Relaxed structures from a DFT study of interstitial F in SiO2 (P3221)

They can include metastable forms and reference structures, such as a clean host or a free molecule. Learned potentials proposed many of the starting structures, and made any amorphous part.

A periodic cell (FO108Si54, atomic moments summing to 0.9 μB), relaxed in r2SCAN:
163
Lattice="7.3794 -4.2605 -10.8317 0 8.521 -10.8317 7.3794 4.2605 10.8317" pbc="T T T"
O 8.732 5.451 -17.467
O 5.767 3.675 -16.93
Si 6.221 2.268 -16.274
O 7.658 2.426 -15.561
O 7.654 6.001 -15.116
Si 6.205 6.261 -14.46
Si 8.673 1.959 -14.396
Si 11.102 6.268 -14.443
O 5.681 4.873 -13.831
O 10.579 4.886 -13.797
O 8.187 0.571 -13.711
O 8.728 3.103 -13.258
O 6.291 7.371 -13.29
O 11.17 7.382 -13.271
Si 4.763 4.24 -12.662
Si 7.258 -0.093 -12.572
Si 9.656 4.263 -12.626
O 3.846 5.376 -11.987
O 8.719 5.409 -11.987
O 6.348 1.02 -11.861
O 3.299 7.905 -11.61
O 5.722 3.571 -11.548
O 10.59 3.643 -11.462
O 8.15 7.925 -11.493
O 13.058 7.895 -11.465
O 8.271 -0.762 -11.448
Si 13.572 6.488 -10.854
Si 3.771 6.552 -10.881
Si 6.237 2.242 -10.802
Si 11.118 2.255 -10.831
Si 8.658 6.544 -10.834
O 7.685 2.538 -10.165
O 5.229 6.799 -10.236
O 10.117 6.783 -10.192
O 7.53 -1.923 -9.713
O 12.561 5.976 -9.706
O 2.769 6.095 -9.703
O 7.663 6.053 -9.658
O 5.209 1.801 -9.64
O 10.129 1.762 -9.649
Si 6.075 -2.051 -8.99
Si 3.738 2.032 -9.021
Si 8.676 2.013 -9.001
Si 1.315 6.272 -9.033
Si 6.191 6.292 -9.044
Si 11.13 6.277 -9.041
O 8.116 0.644 -8.36
O 5.637 4.909 -8.422
O 10.596 4.921 -8.357
O 8.091 9.156 -8.394
O 13.142 9.262 -8.406
O 3.365 9.129 -8.254
O 6.229 7.393 -7.863
O 11.283 7.434 -7.921
O 6.109 -0.998 -7.775
O 3.796 3.144 -7.849
O 8.757 3.124 -7.832
O 1.384 7.366 -7.84
Si 12.211 8.57 -7.257
Si 7.162 0.08 -7.185
Si 4.718 4.314 -7.231
Si 9.673 4.287 -7.197
Si 2.302 8.528 -7.199
Si 7.157 8.544 -7.226
O 11.207 1.187 -6.568
O 6.269 1.265 -6.576
O 8.712 5.424 -6.579
O 13.673 5.434 -6.627
O 3.773 5.459 -6.598
O 6.228 9.698 -6.592
O 11.248 9.688 -6.612
O 3.207 -0.614 -6.078
O 5.675 3.753 -6.053
O 8.089 7.922 -6.059
O 8.086 -0.594 -6.046
O 0.74 3.654 -6.04
O 10.619 3.687 -6.029
O 3.138 7.92 -5.951
Si 3.753 -1.988 -5.438
Si 8.648 -1.983 -5.44
Si 1.287 2.269 -5.428
Si 11.138 2.298 -5.394
Si 6.22 2.378 -5.416
Si 3.713 6.528 -5.384
Si 8.627 6.545 -5.419
O 5.2 -1.732 -4.777
O 10.1 -1.749 -4.778
O 2.755 2.521 -4.81
O 7.696 2.581 -4.806
O 5.184 6.759 -4.764
O 10.091 6.799 -4.793
O 12.596 2.519 -4.739
O 7.643 6.017 -4.251
O 12.554 6.042 -4.312
O 5.184 10.296 -4.25
O 10.125 10.252 -4.297
O 10.129 1.794 -4.234
O 5.245 1.861 -4.244
O 2.746 5.967 -4.211
Si 11.102 6.271 -3.651
Si 3.757 2.011 -3.648
Si 8.655 2.038 -3.624
Si 13.604 1.969 -3.601
Si 6.185 6.244 -3.604
Si 8.671 10.495 -3.644
O 3.291 0.563 -3.116
O 13.068 0.582 -2.981
O 8.117 0.654 -2.996
O 5.649 4.864 -2.965
O 10.581 4.884 -3.009
O 8.139 9.118 -2.996
O 8.68 3.156 -2.458
O 11.189 7.37 -2.47
O 8.753 11.626 -2.495
O 3.771 3.093 -2.446
O 13.688 3.051 -2.396
O 6.267 7.361 -2.44
Si 2.345 -0.001 -1.929
Si 7.203 0.015 -1.821
Si 12.126 -0.007 -1.804
Si 4.703 4.245 -1.806
Si 9.624 4.303 -1.839
Si 7.197 8.525 -1.825
O 1.467 1.253 -1.4
O 6.258 1.147 -1.17
O 11.212 1.168 -1.179
O 3.775 5.399 -1.168
O 8.721 5.474 -1.205
O 6.238 9.673 -1.227
O 10.525 3.665 -0.663
O 5.635 3.636 -0.637
O 8.127 7.946 -0.633
Si 6.2 2.267 -0.004
Si 11.045 2.285 -0.027
Si 8.667 6.561 -0.01
Si 1.402 1.943 0.092
O 7.671 2.53 0.602
O 5.205 6.747 0.626
O 10.133 6.787 0.627
O 7.64 10.907 0.641
O 2.826 2.464 0.682
O 12.452 2.624 0.672
F 1.361 0.456 0.842
O 10.076 1.725 1.134
O 5.275 1.752 1.214
O 7.677 6.031 1.151
Si 8.631 2.005 1.789
Si 6.218 6.274 1.794
Si 3.816 1.982 1.864
O 10.59 4.903 2.433
O 5.709 4.903 2.467
O 8.229 9.13 2.462
O 8.727 3.127 2.946
O 6.289 7.412 2.938
O 3.849 3.139 2.996
Si 4.766 4.296 3.631
Si 9.656 4.274 3.592
Si 7.237 8.539 3.59
O 8.721 5.419 4.231
O 5.689 3.688 4.812
Si 6.189 2.281 5.42
O 7.663 2.484 6.035
O 7.677 6.013 6.573

A periodic cell (FO48Si24, charge -1), relaxed in r2SCAN:
73
Lattice="-4.9196 -8.521 0 -9.8392 0 0 0 0 -10.8317" pbc="T T T"
Si -11.012 -2.144 -10.78
O -7.004 -6.104 -10.293
O -11.931 -6.037 -10.274
O -4.568 -1.765 -10.259
O -9.576 -1.893 -10.094
O -9.487 -6.803 -9.742
O -2.203 -2.725 -9.689
O -7.059 -2.435 -9.687
O -4.552 -6.671 -9.618
Si -10.936 -6.513 -9.088
Si -6.043 -6.451 -9.032
Si -3.657 -2.362 -9.037
Si -8.479 -2.256 -8.963
O -11.492 -7.86 -8.4
O -6.507 -7.855 -8.372
O -4.318 -3.65 -8.406
O -8.865 -3.649 -8.247
O -10.83 -5.362 -7.965
O -6.131 -5.268 -7.983
O -3.449 -1.153 -7.976
O -8.448 -1.074 -7.859
Si -7.5 -8.519 -7.29
Si -12.481 -8.395 -7.23
Si -9.92 -4.277 -7.196
Si -5.309 -4.152 -7.079
O -5.891 -2.601 -6.833
O -8.478 -7.388 -6.679
O -13.44 -7.221 -6.698
O -10.852 -3.09 -6.631
O -3.991 -4.696 -6.212
O -1.702 -0.612 -6.075
O -9.145 -4.97 -5.961
O -6.706 -0.363 -5.948
F -6.273 -4.598 -5.741
Si -3.694 -6.101 -5.522
Si -1.184 -2.003 -5.453
Si -6.11 -1.792 -5.462
Si -8.675 -6.414 -5.406
O -12.136 -5.918 -4.74
O -9.614 -1.728 -4.723
O -4.681 -1.616 -4.719
O -7.399 -6.392 -4.466
O -9.815 -7.006 -4.438
O -4.755 -6.669 -4.434
O -2.235 -2.567 -4.369
O -7.122 -2.396 -4.338
Si -11.142 -6.571 -3.667
Si -3.648 -2.253 -3.663
Si -6.104 -6.603 -3.574
Si -8.558 -2.274 -3.633
O -11.738 -7.91 -3.01
O -9.048 -3.699 -3.048
O -4.206 -3.627 -3.031
O -6.312 -8.015 -2.792
O -10.869 -5.492 -2.489
O -6.022 -5.431 -2.459
O -3.422 -1.189 -2.473
O -8.51 -1.252 -2.372
Si -9.952 -4.325 -1.862
Si -5.085 -4.279 -1.845
Si -7.611 -0.052 -1.783
Si -2.495 -0.083 -1.766
O -8.399 -7.433 -1.24
O -10.875 -3.187 -1.185
O -6.016 -3.155 -1.159
O -13.457 -7.457 -1.086
O -8.997 -4.932 -0.708
O -4.084 -4.901 -0.735
O -6.557 -0.624 -0.7
O -1.707 -0.734 -0.52
Si -8.471 -6.319 -0.073
Si -13.431 -6.252 -0.003
Si -6.041 -1.999 -0.023

A periodic cell (FO48Si24, atomic moments summing to 0.9 μB), relaxed in r2SCAN:
73
Lattice="-4.9196 -8.521 0 -9.8392 0 0 0 0 -10.8317" pbc="T T T"
Si -3.645 -6.195 -10.795
Si -6.071 -1.944 -10.759
O -9.602 -1.742 -10.162
O -7.224 -5.904 -10.111
O -12.092 -5.975 -10.039
O -4.654 -1.713 -10.009
O -9.678 -6.847 -9.876
O -4.775 -6.735 -9.771
O -2.204 -2.669 -9.845
O -7.137 -2.514 -9.688
Si -11.029 -6.641 -9.032
Si -6.197 -6.534 -9.032
Si -3.583 -2.455 -9.049
Si -8.596 -2.312 -9.031
O -11.667 -8.021 -8.495
O -6.774 -7.923 -8.464
O -4.187 -3.846 -8.503
O -9.122 -3.726 -8.456
O -10.811 -5.627 -7.789
O -6.037 -5.516 -7.778
O -8.517 -1.269 -7.797
O -3.247 -1.579 -7.728
F -9.186 -8.034 -7.583
Si -2.725 -0.069 -7.255
Si -9.866 -4.458 -7.224
Si -5.062 -4.354 -7.236
Si -7.576 -0.08 -7.238
O -13.401 -7.444 -6.568
O -5.927 -3.144 -6.608
O -10.769 -3.403 -6.406
O -1.468 -0.855 -6.386
O -8.755 -5.082 -6.232
O -4.071 -4.915 -6.089
O -6.58 -0.652 -6.102
O -7.745 -7.582 -5.933
Si -10.869 -2.111 -5.452
Si -6.009 -2.011 -5.454
Si -13.394 -6.294 -5.432
Si -8.272 -6.225 -5.221
O -11.913 -6.084 -4.834
O -9.45 -1.739 -4.783
O -4.551 -1.73 -4.826
O -6.962 -5.696 -4.459
O -6.988 -2.486 -4.258
O -2.098 -2.412 -4.284
O -4.53 -6.717 -4.213
O -9.438 -6.648 -4.197
Si -10.93 -6.472 -3.615
Si -8.439 -2.217 -3.611
Si -3.558 -2.19 -3.639
Si -5.926 -6.44 -3.463
O -6.483 -7.865 -2.95
O -8.965 -3.611 -2.99
O -4.077 -3.565 -2.963
O -11.405 -7.841 -2.908
O -10.948 -5.286 -2.515
O -8.372 -1.08 -2.461
O -3.508 -1.049 -2.495
O -5.793 -5.43 -2.22
Si -9.984 -4.17 -1.866
Si -12.389 -8.447 -1.774
Si -7.495 -8.439 -1.824
Si -4.938 -4.16 -1.728
O -8.4 -7.227 -1.275
O -10.88 -2.945 -1.329
O -13.329 -7.284 -1.163
O -5.9 -3.015 -1.129
O -9.143 -4.792 -0.639
O -3.985 -4.729 -0.561
O -6.587 -0.559 -0.574
O -1.748 -0.552 -0.585
Si -1.185 -1.968 -0.052
Si -8.607 -6.195 -0.047

A periodic cell (FO48Si24, atomic moments summing to 0.9 μB), relaxed in r2SCAN:
73
Lattice="-4.9196 -8.521 0 -9.8392 0 0 0 0 -10.8317" pbc="T T T"
Si -8.623 -6.212 -10.804
Si -1.215 -2.04 -10.811
O -12.059 -5.99 -10.158
O -7.152 -5.911 -10.21
O -9.591 -1.814 -10.174
O -4.63 -1.766 -10.212
O -4.7 -6.73 -9.723
O -2.197 -2.639 -9.672
O -7.102 -2.508 -9.696
O -9.592 -6.761 -9.633
Si -6.156 -6.493 -9.078
Si -3.662 -2.349 -9.06
Si -11.064 -6.541 -9.008
Si -8.562 -2.325 -9.034
O -6.753 -7.896 -8.552
O -11.606 -7.932 -8.4
O -9.05 -3.739 -8.427
O -4.237 -3.714 -8.433
O -3.588 -1.232 -7.89
O -10.957 -5.462 -7.814
O -6.063 -5.477 -7.823
O -8.491 -1.227 -7.848
Si -2.62 -0.077 -7.341
Si -9.937 -4.362 -7.22
Si -5.105 -4.327 -7.213
Si -7.572 -0.065 -7.212
O -8.384 -7.552 -6.478
O -13.441 -7.471 -6.532
O -10.813 -3.227 -6.521
O -6.009 -3.179 -6.534
O -1.455 -0.806 -6.454
O -8.945 -5.017 -6.129
O -4.111 -4.936 -6.097
O -6.587 -0.664 -6.08
Si -8.449 -6.356 -5.392
Si -13.411 -6.296 -5.418
Si -10.875 -2.024 -5.434
Si -6.024 -2.017 -5.408
O -11.909 -6.087 -4.868
O -9.399 -1.82 -4.82
O -4.54 -1.746 -4.837
O -7.006 -6.068 -4.745
F -1.495 -0.084 -4.529
O -2.098 -2.539 -4.329
O -9.467 -6.778 -4.211
O -4.499 -6.682 -4.152
O -6.964 -2.475 -4.174
Si -3.519 -2.189 -3.662
Si -10.952 -6.52 -3.639
Si -5.982 -6.457 -3.562
Si -8.451 -2.252 -3.588
O -11.485 -7.878 -2.953
O -8.999 -3.621 -2.933
O -4.04 -3.519 -2.924
O -6.405 -7.683 -2.581
O -3.426 -0.996 -2.577
O -10.941 -5.346 -2.528
O -5.992 -5.21 -2.535
O -8.449 -1.104 -2.446
Si -12.455 -8.462 -1.8
Si -10.026 -4.216 -1.838
Si -5.047 -4.132 -1.827
Si -7.533 -8.452 -1.702
O -13.392 -7.296 -1.198
O -10.971 -3.048 -1.243
O -6.019 -2.996 -1.224
O -8.554 -7.352 -1.12
O -9.194 -4.85 -0.608
O -4.177 -4.801 -0.634
O -6.638 -0.537 -0.588
O -1.817 -0.638 -0.494
Si -3.664 -6.201 -0.015
Si -6.107 -1.945 -0.006

A periodic cell (FO48Si24, charge +1), relaxed in HSE06:
73
Lattice="-4.9196 -8.521 0 -9.8392 0 0 0 0 -10.8317" pbc="T T T"
Si -13.398 -6.254 -10.814
Si -10.982 -1.991 -10.81
Si -6.053 -2.011 -10.809
O -7.025 -6.331 -10.564
O -11.949 -6.013 -10.164
O -4.588 -1.796 -10.171
O -9.53 -1.741 -10.168
O -9.497 -6.77 -9.656
O -4.55 -6.719 -9.593
O -6.861 -5.216 -9.599
O -2.126 -2.502 -9.634
O -7.056 -2.435 -9.625
Si -10.956 -6.505 -8.99
Si -6.015 -6.508 -9.037
Si -8.52 -2.212 -9
Si -3.578 -2.24 -9.012
O -11.475 -7.872 -8.332
O -6.652 -7.74 -8.295
O -8.99 -3.594 -8.325
O -4.091 -3.626 -8.315
O -10.86 -5.372 -7.859
O -8.485 -1.064 -7.864
O -3.519 -1.105 -7.869
F -5.669 -5.513 -7.561
Si -12.441 -8.489 -7.196
Si -7.555 -8.489 -7.16
Si -9.935 -4.236 -7.191
Si -4.854 -4.142 -7.025
O -10.886 -3.098 -6.572
O -8.515 -7.393 -6.495
O -13.355 -7.323 -6.549
O -5.987 -3.167 -6.504
O -1.657 -0.605 -6.058
O -9.024 -4.878 -6.02
O -6.61 -0.643 -6.047
O -3.963 -4.806 -5.902
Si -10.977 -1.989 -5.409
Si -6.094 -1.997 -5.363
Si -13.373 -6.27 -5.328
Si -8.519 -6.252 -5.349
O -7.024 -6.043 -4.782
O -4.62 -1.792 -4.762
O -11.905 -6.076 -4.737
O -9.541 -1.722 -4.737
O -2.159 -2.536 -4.288
O -4.58 -6.754 -4.208
O -7.096 -2.502 -4.218
O -9.466 -6.731 -4.138
Si -6.053 -6.532 -3.585
Si -3.603 -2.325 -3.623
Si -8.552 -2.248 -3.577
Si -10.946 -6.546 -3.538
O -4.129 -3.697 -2.97
O -9.086 -3.638 -2.966
O -11.491 -7.926 -2.924
O -6.596 -7.907 -2.942
O -3.508 -1.233 -2.453
O -10.954 -5.411 -2.392
O -6.008 -5.414 -2.426
O -8.461 -1.151 -2.4
Si -10.008 -4.254 -1.802
Si -5.062 -4.278 -1.789
Si -2.62 -0.064 -1.828
Si -7.508 -0.021 -1.765
O -8.611 -7.515 -1.244
O -13.36 -7.406 -1.099
O -10.913 -3.115 -1.129
O -5.988 -3.138 -1.13
O -9.051 -4.931 -0.677
O -4.127 -4.899 -0.623
O -6.551 -0.627 -0.624
O -1.706 -0.616 -0.613
Si -8.677 -6.378 -0.135

A periodic cell (FO48Si24, net moment 1 μB), relaxed in HSE06:
73
Lattice="-4.9196 -8.521 0 -9.8392 0 0 0 0 -10.8317" pbc="T T T"
Si -8.672 -6.292 -10.83
Si -13.365 -6.756 -10.617
O -9.566 -1.983 -10.193
O -4.626 -1.687 -10.179
O -7.34 -5.798 -10.105
O -4.892 -6.16 -10.006
O -12.018 -6.121 -10.004
F -13.411 -8.168 -9.841
O -9.587 -6.949 -9.684
O -7.068 -2.494 -9.712
O -2.203 -2.532 -9.692
Si -6.206 -6.266 -9.083
Si -8.515 -2.337 -9.029
Si -3.615 -2.173 -9.023
Si -10.955 -6.643 -8.904
O -6.495 -7.73 -8.463
O -8.961 -3.739 -8.367
O -4.158 -3.494 -8.295
O -11.38 -8.011 -8.18
O -6.074 -5.244 -7.855
O -3.45 -0.989 -7.947
O -10.809 -5.491 -7.789
O -8.435 -1.272 -7.815
Si -7.396 -8.41 -7.299
Si -9.917 -4.295 -7.199
Si -5.089 -4.173 -7.18
Si -7.565 -0.082 -7.169
O -13.461 -7.41 -6.68
O -8.302 -7.291 -6.58
O -10.887 -3.132 -6.642
O -6.012 -3.067 -6.479
O -1.538 -0.593 -6.189
O -4.158 -4.898 -6.085
O -9.008 -4.834 -5.978
O -6.758 -0.637 -5.884
Si -3.641 -6.305 -5.502
Si -10.96 -1.991 -5.506
Si -8.478 -6.23 -5.379
Si -6.134 -1.992 -5.293
O -11.999 -6.098 -4.912
O -9.526 -1.825 -4.798
O -4.68 -1.704 -4.668
O -7.069 -5.978 -4.649
O -2.188 -2.429 -4.377
O -9.537 -6.795 -4.301
O -4.608 -6.809 -4.313
O -7.092 -2.587 -4.141
Si -11.022 -6.571 -3.721
Si -6.012 -6.55 -3.578
Si -8.582 -2.316 -3.59
Si -3.583 -2.223 -3.615
O -11.513 -7.968 -3.091
O -4.045 -3.645 -2.982
O -6.531 -7.929 -2.941
O -9.118 -3.678 -2.928
O -11.042 -5.419 -2.587
O -8.529 -1.15 -2.478
O -5.847 -5.471 -2.388
O -3.466 -1.161 -2.413
Si -10.143 -4.307 -1.853
Si -7.516 -0.037 -1.91
Si -4.948 -4.282 -1.818
Si -2.541 -0.012 -1.77
O -13.284 -7.328 -1.298
O -8.394 -7.381 -1.153
O -11.061 -3.137 -1.234
O -5.885 -3.226 -1.079
O -6.552 -0.703 -0.801
O -3.835 -4.859 -0.699
O -9.335 -4.987 -0.647
O -1.614 -0.633 -0.606
Si -11.023 -2.073 -0.013
Si -6.046 -2.011 -0.02

A periodic cell (FO48Si24, charge -1), relaxed in HSE06:
73
Lattice="-4.9196 -8.521 0 -9.8392 0 0 0 0 -10.8317" pbc="T T T"
Si -1.221 -2.056 -10.801
Si -13.332 -6.597 -10.713
O -7.134 -5.951 -10.23
O -9.61 -1.857 -10.169
O -4.612 -1.682 -10.185
F -12.984 -8.161 -10.086
O -11.933 -5.992 -10.077
O -7.081 -2.393 -9.795
O -9.498 -6.827 -9.672
O -4.709 -6.551 -9.605
O -2.213 -2.515 -9.619
Si -8.492 -2.187 -9.066
Si -10.918 -6.524 -8.965
Si -6.159 -6.423 -9.034
Si -3.67 -2.228 -9.003
O -6.678 -7.828 -8.415
O -8.907 -3.583 -8.357
O -4.25 -3.582 -8.363
O -11.285 -7.863 -8.144
O -10.768 -5.357 -7.857
O -8.394 -1.111 -7.872
O -6.174 -5.329 -7.837
O -3.571 -1.116 -7.835
Si -12.398 -8.504 -7.185
Si -7.554 -8.474 -7.234
Si -9.867 -4.2 -7.225
Si -5.176 -4.233 -7.219
O -13.379 -7.352 -6.629
O -10.855 -3.075 -6.621
O -8.463 -7.339 -6.547
O -6.081 -3.092 -6.545
O -4.232 -4.886 -6.083
O -1.678 -0.591 -6.097
O -8.962 -4.802 -6.028
O -6.688 -0.639 -5.934
Si -3.652 -6.252 -5.462
Si -1.175 -1.978 -5.453
Si -8.516 -6.213 -5.394
Si -6.159 -2.032 -5.338
O -12.04 -5.951 -4.831
O -9.59 -1.736 -4.751
O -7.081 -6.033 -4.696
O -4.708 -1.849 -4.673
O -4.629 -6.818 -4.314
O -9.576 -6.688 -4.284
O -2.214 -2.51 -4.342
O -7.169 -2.59 -4.214
Si -11.057 -6.519 -3.682
Si -6.038 -6.561 -3.58
Si -8.619 -2.289 -3.59
Si -3.624 -2.332 -3.58
O -11.552 -7.963 -3.186
O -6.565 -7.953 -2.958
O -9.199 -3.652 -2.965
O -4.021 -3.725 -2.893
O -11.011 -5.461 -2.465
O -3.518 -1.182 -2.454
O -5.9 -5.471 -2.417
O -8.506 -1.172 -2.444
Si -7.49 -0.021 -1.932
Si -10.11 -4.307 -1.804
Si -2.598 -0.036 -1.803
Si -4.887 -4.427 -1.695
O -13.26 -7.305 -1.39
O -8.448 -7.393 -1.196
O -5.839 -3.277 -1.07
O -11.034 -3.17 -1.139
O -6.399 -0.726 -0.973
O -9.154 -4.929 -0.67
O -3.974 -5.101 -0.598
O -1.704 -0.661 -0.618
Si -6.006 -2.011 -0.099
Si -8.566 -6.282 -0.03

A periodic cell (FO48Si24, charge +1), relaxed in DD-RSH-CAM:
73
Lattice="-4.9196 -8.521 0 -9.8392 0 0 0 0 -10.8317" pbc="T T T"
Si -13.409 -6.282 -10.808
Si -10.998 -2.017 -10.806
Si -6.069 -2.042 -10.809
O -7.072 -6.34 -10.507
O -12.001 -6.024 -10.119
O -9.595 -1.755 -10.109
O -4.657 -1.806 -10.111
O -9.554 -6.753 -9.707
O -2.192 -2.489 -9.686
O -7.122 -2.437 -9.685
O -4.6 -6.698 -9.63
O -6.897 -5.23 -9.601
Si -10.966 -6.476 -8.993
Si -6.027 -6.48 -9.035
Si -8.534 -2.188 -9.001
Si -3.594 -2.208 -9.01
O -11.453 -7.807 -8.282
O -4.072 -3.553 -8.258
O -8.967 -3.531 -8.269
O -6.64 -7.665 -8.237
O -10.81 -5.322 -7.916
O -3.472 -1.052 -7.923
O -8.43 -1.016 -7.925
F -5.623 -5.462 -7.635
Si -12.405 -8.488 -7.201
Si -7.521 -8.484 -7.162
Si -9.9 -4.237 -7.191
Si -4.827 -4.149 -7.022
O -13.312 -7.375 -6.5
O -5.946 -3.212 -6.458
O -10.838 -3.147 -6.52
O -8.471 -7.446 -6.437
O -9.007 -4.944 -6.073
O -6.59 -0.707 -6.107
O -1.635 -0.666 -6.119
O -3.954 -4.87 -5.95
Si -10.997 -2.017 -5.414
Si -6.114 -2.027 -5.37
Si -13.396 -6.3 -5.328
Si -8.534 -6.28 -5.348
O -11.976 -6.092 -4.678
O -7.084 -6.053 -4.727
O -4.69 -1.809 -4.707
O -9.616 -1.735 -4.679
O -2.233 -2.523 -4.356
O -4.642 -6.742 -4.257
O -7.168 -2.486 -4.281
O -9.528 -6.715 -4.186
Si -6.069 -6.506 -3.583
Si -3.624 -2.301 -3.626
Si -8.571 -2.217 -3.579
Si -10.962 -6.515 -3.533
O -11.469 -7.859 -2.861
O -6.579 -7.847 -2.892
O -9.067 -3.574 -2.912
O -4.11 -3.639 -2.919
O -5.963 -5.376 -2.468
O -3.459 -1.186 -2.514
O -8.418 -1.099 -2.456
O -10.911 -5.361 -2.437
Si -9.972 -4.252 -1.799
Si -5.028 -4.284 -1.786
Si -2.589 -0.062 -1.832
Si -7.476 -0.021 -1.762
O -8.569 -7.558 -1.201
O -10.861 -3.16 -1.071
O -5.936 -3.185 -1.078
O -13.312 -7.454 -1.039
O -9.028 -4.991 -0.731
O -4.11 -4.963 -0.668
O -6.535 -0.695 -0.674
O -1.69 -0.678 -0.664
Si -8.683 -6.406 -0.142

A periodic cell (FO48Si24, net moment 1 μB), relaxed in DD-RSH-CAM:
73
Lattice="-4.9196 -8.521 0 -9.8392 0 0 0 0 -10.8317" pbc="T T T"
Si -8.7 -6.324 -10.829
Si -13.434 -6.919 -10.525
O -4.997 -6.344 -10.099
O -9.683 -1.993 -10.072
O -4.748 -1.66 -10.091
O -7.441 -5.862 -9.993
O -12.213 -6.164 -9.858
F -13.423 -8.307 -9.808
O -9.752 -6.921 -9.801
O -7.177 -2.472 -9.797
O -2.328 -2.498 -9.779
Si -6.225 -6.309 -9.094
Si -8.55 -2.329 -9.013
Si -3.671 -2.141 -9.023
Si -11.022 -6.629 -8.899
O -6.507 -7.724 -8.41
O -8.934 -3.716 -8.333
O -4.167 -3.441 -8.27
O -11.397 -7.974 -8.139
O -3.422 -0.984 -7.96
O -5.982 -5.248 -7.943
O -10.761 -5.473 -7.843
O -8.388 -1.282 -7.817
Si -7.372 -8.449 -7.278
Si -9.874 -4.321 -7.206
Si -5.048 -4.205 -7.201
Si -7.539 -0.114 -7.15
O -13.43 -7.492 -6.601
O -10.821 -3.191 -6.599
O -8.247 -7.374 -6.498
O -5.955 -3.17 -6.41
O -4.101 -4.975 -6.181
O -1.494 -0.669 -6.241
O -8.969 -4.918 -6.041
O -6.718 -0.722 -5.93
Si -13.473 -6.333 -5.504
Si -10.937 -2.029 -5.514
Si -8.471 -6.27 -5.373
Si -6.111 -2.043 -5.3
O -12.023 -6.122 -4.889
O -9.545 -1.843 -4.768
O -4.693 -1.692 -4.672
O -7.108 -5.993 -4.609
O -2.209 -2.416 -4.437
O -9.565 -6.766 -4.329
O -4.641 -6.733 -4.337
O -7.103 -2.566 -4.165
Si -11.015 -6.518 -3.725
Si -3.566 -2.16 -3.655
Si -6.006 -6.472 -3.569
Si -8.559 -2.267 -3.591
O -11.486 -7.87 -3.033
O -4.045 -3.525 -2.98
O -6.464 -7.819 -2.864
O -9.083 -3.58 -2.871
O -10.986 -5.33 -2.661
O -5.823 -5.343 -2.458
O -8.468 -1.068 -2.543
O -3.381 -1.073 -2.511
Si -12.403 -8.513 -1.907
Si -10.088 -4.29 -1.861
Si -4.948 -4.174 -1.854
Si -7.397 -8.509 -1.776
O -13.238 -7.339 -1.216
O -11.001 -3.189 -1.167
O -8.327 -7.429 -1.077
O -5.884 -3.166 -1.08
O -6.557 -0.694 -0.819
O -9.271 -5.048 -0.736
O -3.851 -4.726 -0.749
O -1.573 -0.691 -0.67
Si -1.22 -2.097 -0.005
Si -6.099 -1.989 -0.021

A periodic cell (FO48Si24, charge -1), relaxed in DD-RSH-CAM:
73
Lattice="-4.9196 -8.521 0 -9.8392 0 0 0 0 -10.8317" pbc="T T T"
Si -1.227 -2.074 -10.797
Si -13.351 -6.613 -10.713
O -7.203 -5.976 -10.173
F -12.995 -8.13 -10.064
O -9.668 -1.847 -10.096
O -4.693 -1.683 -10.132
O -11.997 -6 -10.038
O -7.154 -2.388 -9.851
O -9.574 -6.829 -9.727
O -4.773 -6.573 -9.694
O -2.281 -2.488 -9.68
Si -8.508 -2.162 -9.061
Si -10.942 -6.498 -8.975
Si -6.168 -6.411 -9.042
Si -3.69 -2.193 -9.008
O -6.655 -7.778 -8.363
O -8.892 -3.521 -8.308
O -4.23 -3.517 -8.315
O -11.307 -7.794 -8.121
O -10.72 -5.315 -7.926
O -6.111 -5.291 -7.895
O -8.34 -1.079 -7.909
O -3.535 -1.064 -7.891
Si -12.37 -8.504 -7.184
Si -7.52 -8.479 -7.233
Si -9.837 -4.206 -7.231
Si -5.136 -4.235 -7.222
O -13.343 -7.404 -6.565
O -10.816 -3.135 -6.567
O -8.404 -7.385 -6.491
O -6.027 -3.145 -6.492
O -1.661 -0.665 -6.153
O -8.937 -4.868 -6.088
O -4.204 -4.947 -6.142
O -6.651 -0.691 -5.991
Si -3.666 -6.278 -5.457
Si -1.197 -2.018 -5.456
Si -8.522 -6.237 -5.394
Si -6.169 -2.059 -5.341
O -12.1 -5.973 -4.776
O -9.663 -1.761 -4.703
O -7.141 -6.039 -4.634
O -4.772 -1.869 -4.608
O -4.692 -6.789 -4.353
O -2.285 -2.502 -4.398
O -9.632 -6.669 -4.347
O -7.236 -2.575 -4.279
Si -11.064 -6.498 -3.68
Si -6.05 -6.52 -3.571
Si -8.637 -2.268 -3.596
Si -3.639 -2.305 -3.577
O -11.507 -7.926 -3.142
O -6.539 -7.881 -2.899
O -9.177 -3.597 -2.911
O -4.001 -3.652 -2.827
O -10.966 -5.416 -2.512
O -5.853 -5.407 -2.464
O -8.465 -1.131 -2.509
O -3.464 -1.132 -2.513
Si -7.456 -0.028 -1.944
Si -10.074 -4.31 -1.801
Si -2.561 -0.033 -1.803
Si -4.858 -4.414 -1.688
O -13.203 -7.341 -1.355
O -8.408 -7.446 -1.14
O -10.973 -3.215 -1.078
O -5.794 -3.304 -1.005
O -6.427 -0.782 -0.982
O -9.134 -4.997 -0.722
O -1.679 -0.72 -0.671
O -3.964 -5.147 -0.641
Si -6.034 -2.034 -0.088
Si -8.586 -6.317 -0.027
